Relaxed structures: B3AlPSb3

In B3AlPSb3, every P atom was replaced by N or As. Each began in the structure of B3AlPSb3, and the atoms and the lattice relaxed within its symmetry.

B3AlPSb3 (R3m), relaxed in HSEsol (our DFT code):
{"group": "R3m", "cell": {"a": 3.669, "c": 37.512}, "sites": [["Al", "3a", 0, 0, 0.492], ["B", "3a", 0, 0, 0.0013], ["B", "3a", 0, 0, 0.2547], ["B", "3a", 0, 0, 0.7483], ["P", "3a", 0, 0, 0.4297], ["Sb", "3a", 0, 0, 0.1949], ["Sb", "3a", 0, 0, 0.6878], ["Sb", "3a", 0, 0, 0.9413]]}

B3AlNSb3 (R3m), unstable to distortion according to a learned potential, relaxed in PBEsol (our DFT code):
{"group": "R3m", "cell": {"a": 3.593, "c": 35.896}, "sites": [["Al", "3a", 0, 0, 0.4799], ["B", "3a", 0, 0, 0.0049], ["B", "3a", 0, 0, 0.2534], ["B", "3a", 0, 0, 0.7557], ["N", "3a", 0, 0, 0.4295], ["Sb", "3a", 0, 0, 0.191], ["Sb", "3a", 0, 0, 0.6934], ["Sb", "3a", 0, 0, 0.9422]]}

B3AlNSb3 (R3m), unstable to distortion according to a learned potential, relaxed in TM (VASP):
{"group": "R3m", "cell": {"a": 3.588, "c": 35.732}, "sites": [["Al", "3a", 0, 0, 0.5207], ["B", "3a", 0, 0, 0.2437], ["B", "3a", 0, 0, 0.7466], ["B", "3a", 0, 0, 0.9948], ["N", "3a", 0, 0, 0.5712], ["Sb", "3a", 0, 0, 0.0576], ["Sb", "3a", 0, 0, 0.3062], ["Sb", "3a", 0, 0, 0.8092]]}

B3AlNSb3 (R3m), unstable to distortion according to a learned potential, relaxed in HSE06 (our DFT code):
{"group": "R3m", "cell": {"a": 3.621, "c": 35.771}, "sites": [["Al", "3a", 0, 0, 0.4813], ["B", "3a", 0, 0, 0.0047], ["B", "3a", 0, 0, 0.2531], ["B", "3a", 0, 0, 0.7552], ["N", "3a", 0, 0, 0.4308], ["Sb", "3a", 0, 0, 0.1904], ["Sb", "3a", 0, 0, 0.6928], ["Sb", "3a", 0, 0, 0.9416]]}

B3AlNSb3 (R3m), unstable to distortion according to a learned potential, relaxed in HSEsol (our DFT code):
{"group": "R3m", "cell": {"a": 3.589, "c": 35.623}, "sites": [["Al", "3a", 0, 0, 0.4809], ["B", "3a", 0, 0, 0.0047], ["B", "3a", 0, 0, 0.2532], ["B", "3a", 0, 0, 0.7553], ["N", "3a", 0, 0, 0.4304], ["Sb", "3a", 0, 0, 0.1907], ["Sb", "3a", 0, 0, 0.693], ["Sb", "3a", 0, 0, 0.9418]]}

B3AlAsSb3 (R3m), relaxed in r2SCAN (our DFT code):
{"group": "R3m", "cell": {"a": 3.766, "c": 38.01}, "sites": [["Al", "3a", 0, 0, 0.5054], ["As", "3a", 0, 0, 0.5699], ["B", "3a", 0, 0, 0.2531], ["B", "3a", 0, 0, 0.7451], ["B", "3a", 0, 0, 0.9992], ["Sb", "3a", 0, 0, 0.0591], ["Sb", "3a", 0, 0, 0.3131], ["Sb", "3a", 0, 0, 0.805]]}

B3AlAsSb3 (R3m), relaxed in PBEsol (our DFT code):
{"group": "R3m", "cell": {"a": 3.728, "c": 38.047}, "sites": [["Al", "3a", 0, 0, 0.5059], ["As", "3a", 0, 0, 0.5705], ["B", "3a", 0, 0, 0.2534], ["B", "3a", 0, 0, 0.7448], ["B", "3a", 0, 0, 0.9992], ["Sb", "3a", 0, 0, 0.0588], ["Sb", "3a", 0, 0, 0.3131], ["Sb", "3a", 0, 0, 0.8042]]}

B3AlAsSb3 (R3m), relaxed in TM (VASP):
{"group": "R3m", "cell": {"a": 3.711, "c": 38.071}, "sites": [["Al", "3a", 0, 0, 0.5063], ["As", "3a", 0, 0, 0.5706], ["B", "3a", 0, 0, 0.2535], ["B", "3a", 0, 0, 0.7446], ["B", "3a", 0, 0, 0.9993], ["Sb", "3a", 0, 0, 0.0587], ["Sb", "3a", 0, 0, 0.3132], ["Sb", "3a", 0, 0, 0.804]]}

B3AlAsSb3 (R3m), relaxed in HSE06 (our DFT code):
{"group": "R3m", "cell": {"a": 3.757, "c": 37.831}, "sites": [["Al", "3a", 0, 0, 0.5051], ["As", "3a", 0, 0, 0.57], ["B", "3a", 0, 0, 0.2532], ["B", "3a", 0, 0, 0.7451], ["B", "3a", 0, 0, 0.9992], ["Sb", "3a", 0, 0, 0.0592], ["Sb", "3a", 0, 0, 0.3132], ["Sb", "3a", 0, 0, 0.805]]}

B3AlAsSb3 (R3m), relaxed in HSEsol (our DFT code):
{"group": "R3m", "cell": {"a": 3.731, "c": 37.636}, "sites": [["Al", "3a", 0, 0, 0.4948], ["As", "3a", 0, 0, 0.4299], ["B", "3a", 0, 0, 0.0008], ["B", "3a", 0, 0, 0.255], ["B", "3a", 0, 0, 0.7468], ["Sb", "3a", 0, 0, 0.1951], ["Sb", "3a", 0, 0, 0.6868], ["Sb", "3a", 0, 0, 0.9408]]}

B3AlAsSb3 (R3m), held on the lattice of B3AlPSb3, relaxed in r2SCAN (our DFT code):
{"group": "R3m", "cell": {"a": 3.722, "c": 37.688}, "sites": [["Al", "3a", 0, 0, 0.4941], ["As", "3a", 0, 0, 0.4299], ["B", "3a", 0, 0, 0.0008], ["B", "3a", 0, 0, 0.255], ["B", "3a", 0, 0, 0.7469], ["Sb", "3a", 0, 0, 0.1953], ["Sb", "3a", 0, 0, 0.6869], ["Sb", "3a", 0, 0, 0.941]]}

B3AlAsSb3 (R3m), held on the lattice of B3AlPSb3, relaxed in PBEsol (our DFT code):
{"group": "R3m", "cell": {"a": 3.671, "c": 37.843}, "sites": [["Al", "3a", 0, 0, 0.5065], ["As", "3a", 0, 0, 0.5707], ["B", "3a", 0, 0, 0.2534], ["B", "3a", 0, 0, 0.7447], ["B", "3a", 0, 0, 0.9993], ["Sb", "3a", 0, 0, 0.0586], ["Sb", "3a", 0, 0, 0.3131], ["Sb", "3a", 0, 0, 0.8038]]}

B3AlAsSb3 (R3m), held on the lattice of B3AlPSb3, relaxed in TM (VASP):
{"group": "R3m", "cell": {"a": 3.6, "c": 38.555}, "sites": [["Al", "3a", 0, 0, 0.4916], ["As", "3a", 0, 0, 0.4284], ["B", "3a", 0, 0, 0.0005], ["B", "3a", 0, 0, 0.2561], ["B", "3a", 0, 0, 0.7456], ["Sb", "3a", 0, 0, 0.1981], ["Sb", "3a", 0, 0, 0.6871], ["Sb", "3a", 0, 0, 0.9426]]}

B3AlAsSb3 (R3m), held on the lattice of B3AlPSb3, relaxed in HSE06 (our DFT code):
{"group": "R3m", "cell": {"a": 3.71, "c": 37.53}, "sites": [["Al", "3a", 0, 0, 0.4945], ["As", "3a", 0, 0, 0.4298], ["B", "3a", 0, 0, 0.0008], ["B", "3a", 0, 0, 0.255], ["B", "3a", 0, 0, 0.7469], ["Sb", "3a", 0, 0, 0.1952], ["Sb", "3a", 0, 0, 0.6868], ["Sb", "3a", 0, 0, 0.9409]]}

B3AlAsSb3 (R3m), held on the lattice of B3AlPSb3, relaxed in HSEsol (our DFT code):
{"group": "R3m", "cell": {"a": 3.656, "c": 37.655}, "sites": [["Al", "3a", 0, 0, 0.4936], ["As", "3a", 0, 0, 0.4295], ["B", "3a", 0, 0, 0.0007], ["B", "3a", 0, 0, 0.2553], ["B", "3a", 0, 0, 0.7465], ["Sb", "3a", 0, 0, 0.1962], ["Sb", "3a", 0, 0, 0.6868], ["Sb", "3a", 0, 0, 0.9414]]}
